As4Se5 (P21/m)

This crystal was derived from As4S5 (P21/m) by replacing S by Se.

Method
We optimised the atoms and lattice with plane-wave rVV10 in our DFT code, keeping the symmetry. We then ran the hybrid HISS+SOC (our DFT code) on the result. For comparison we relaxed it with the hybrid HSE06+D3(BJ) (our DFT code).

Computing times, on virtual CPUs of a shared AMD EPYC server
Method | k-points | One run
rVV10 (our DFT code) | 3×3×3 | 53 s on 2 CPUs
r2SCAN+D3(BJ) (our DFT code) | 3×3×3 | 58 s on 2 CPUs
MS0 (VASP) | 3×3×3 | not given
HISS+SOC (our DFT code) | 2×2×2 | 6.7 min on 8 CPUs
HSE06+D3(BJ) (our DFT code) | 2×2×2 | 85 s on 2 CPUs
One run is the wall time to compute the 18-atom cell from scratch, at fixed geometry with those k-points, plus any analysis of its bands, orbitals and charges, which differs between methods. Semilocal runs correct the energies, forces and stresses of HSE06+D3(BJ) (our DFT code) for a coarse k-mesh, and a single run's time leaves them out.

HSE06+D3(BJ) (our DFT code): In tests on layered crystals, this functional made a layer's own lattice about 1% too small, and put the layers about 3% too close. HISS is a doubly range-separated hybrid on PBE, with exact exchange only at middle range. The HSE06+D3(BJ) k-mesh is coarse, which can put its gap about 0.05 eV off.

Structure
The crystal is monoclinic (P21/m). Its primitive cell in fractional coordinates:
a, b, c = 7.564, 8.17, 8.375 Å; α, β, γ = 90°, 100.99°, 90°
Se 0.7019 0.75 0.9416
Se 0.2981 0.25 0.0584
Se 0.0533 0.5209 0.2653
Se 0.9467 0.4791 0.7347
Se 0.9467 0.0209 0.7347
Se 0.0533 0.9791 0.2653
Se 0.421 0.0122 0.6873
Se 0.579 0.9878 0.3127
Se 0.579 0.5122 0.3127
Se 0.421 0.4878 0.6873
As 0.0344 0.75 0.4562
As 0.9656 0.25 0.5438
As 0.6976 0.75 0.4775
As 0.3024 0.25 0.5225
As 0.2474 0.9891 0.9051
As 0.7526 0.0109 0.0949
As 0.7526 0.4891 0.0949
As 0.2474 0.5109 0.9051

Stability
At 0 K, rVV10 finds no imaginary vibration at the zone centre, though r2SCAN+D3(BJ) in our DFT code finds a vibration that is very soft or unstable.

Properties
Method | Band gap (eV) | Formation energy (eV/atom) | Volume per atom (Å³) | Bulk modulus (GPa)
rVV10 | 0.88 | −0.065 | 28.23 | 19
HSE06+D3(BJ) | 1.68 | −0.072 | 25.73 | n/a
HISS+SOC | 1.87 | n/a | n/a | n/a

In rVV10 the gap is indirect; the valence edge is mainly Se p and As p; the conduction edge is mainly As p and Se p.